Computed properties of Ti2TaC2N (I4mm)

This crystal was derived from Ti2VC2N (I4mm; itself made from TiC by substitution) by replacing V by Ta.

Method
VASP relaxed the cell in PBEsol, with PBE PAW potentials (C, N, Ti_sv, Ta_pv), a 520 eV cutoff, Gaussian smearing of 0.1 eV. A copy was also relaxed with the machine-learned potential PET-OMat-S.

Computing times, on virtual CPUs of a shared server
Method | k-points | One run
PBEsol (VASP) | 13×13×13 | 3.7 min on 1 CPU
SCAN (VASP) | 13×13×13 | 7.1 min on 2 CPUs
PET-OMat-S | n/a | under 1 s on 1 CPU
One run is the wall time to compute the 6-atom cell from scratch, at fixed geometry with those k-points, plus any analysis of its bands, orbitals and charges, which differs between methods.

The density of states is a broadened average over interpolated bands, and can be 20% or more from the value at the Fermi level itself. The formation energy's elemental references include diamond-cubic C.

Properties
Property | Method and value
Formation energy (eV/atom) | PBEsol gives −1.194, PET-OMat-S gives −1.118
Volume per atom (Å³) | PBEsol gives 10.13, PET-OMat-S gives 10.42
Bulk modulus (GPa) | PET-OMat-S gives 270
Density of states at E_F (states/eV per atom) | PBEsol gives 0.34

It has no band gap in PBEsol.

Stability
At 0 K, PET-OMat-S finds no imaginary vibration in a supercell of 24 atoms.

Structure
{"space_group": "I4mm (No. 107)", "abc_angstrom": [3.063, 3.063, 12.954], "angles": [90, 90, 90], "sites": [["C", "2a", 0, 0, 0.1648], ["C", "2a", 0, 0, 0.8343], ["N", "2a", 0, 0, 0.5016], ["Ti", "2a", 0, 0, 0.004], ["Ti", "2a", 0, 0, 0.6636], ["Ta", "2a", 0, 0, 0.3319]]}